H4ZnCuS2O10 (P-1)

This crystal was derived from H2CuSO5 (P-1) by replacing 50% of the Cu by Zn in an ordered pattern.

Method
Structure relaxed by PBEsol in the program VASP. Also run on that structure: the hybrid HSE03 (VASP). Relaxed separately: the machine-learned potential MACE-MPA-0.

Computing times, on virtual CPUs of a shared server
Method | k-points | One run
PBEsol (VASP) | 5×5×3 | 7.2 min on 2 CPUs
r2SCAN (VASP) | 5×5×3 | 7.4 min on 12 CPUs
HSE03 (VASP) | 3×3×2 | 6.2 min on 16 CPUs
MACE-MPA-0 | n/a | under 1 s on 1 CPU
One run is the wall time to compute the 18-atom cell from scratch, at fixed geometry with those k-points, plus any analysis of its bands, orbitals and charges, which differs between methods.

The formation energy's elemental references include the S8 molecule. The spins were started parallel, and another order may lie lower.

Structure
The crystal is triclinic (P-1). Its primitive cell in POSCAR format:
H4ZnCuS2O10
1.0
-0.124 -1.57 -4.749
-5.2193 0.2021 0.0475
2.467 7.063 -0.0382
H O S Zn Cu
4 10 2 1 1
Direct
0.8295 0.4426 0.8014
0.1705 0.5574 0.1986
0.0337 0.5004 0.6908
0.9663 0.4996 0.3092
0.7236 0.8193 0.0738
0.2764 0.1807 0.9262
0.2831 0.8201 0.1492
0.7169 0.1799 0.8508
0.6688 0.1692 0.3539
0.3312 0.8308 0.6461
0.6966 0.7039 0.358
0.3034 0.2961 0.642
0.132 0.43 0.268
0.868 0.57 0.732
0.4019 0.114 0.7637
0.5981 0.886 0.2363
0.5 0.5 0.5
0 0 0

Properties
Property | PBEsol | HSE03 | MACE-MPA-0
Band gap (eV) | 0.59 | 3.68 | n/a
Formation energy (eV/atom) | −1.292 | n/a | −1.357
Spin moment per atom (μB) | 0.06 | 0.06 | n/a
Volume per atom (Å³) | 9.87 | n/a | 10.63

In PBEsol the valence edge is mainly Cu d and O p; the conduction edge is mainly Cu d and O p.

Stability
At 0 K, MACE-MPA-0 finds no imaginary vibration in a supercell of 72 atoms.